Relaxed structures: TaNb2C3

The Nb and Ta atoms of TaNb2C3 were arranged in different patterns on the sites that they share. All patterns used one cell of 12 atoms with 6 of these sites, and the atoms and the lattice relaxed.

TaNb2C3 (C2/m), Immm order, relaxed in PBE (VASP):
{"group": "C2/m", "cell": {"a": 5.485, "b": 9.512, "c": 3.169, "beta": 125.25}, "sites": [["C", "2a", 0, 0, 0], ["C", "4g", 0, 0.3354, 0], ["Nb", "4h", 0, 0.1682, 0.5], ["Ta", "2d", 0, 0.5, 0.5]]}
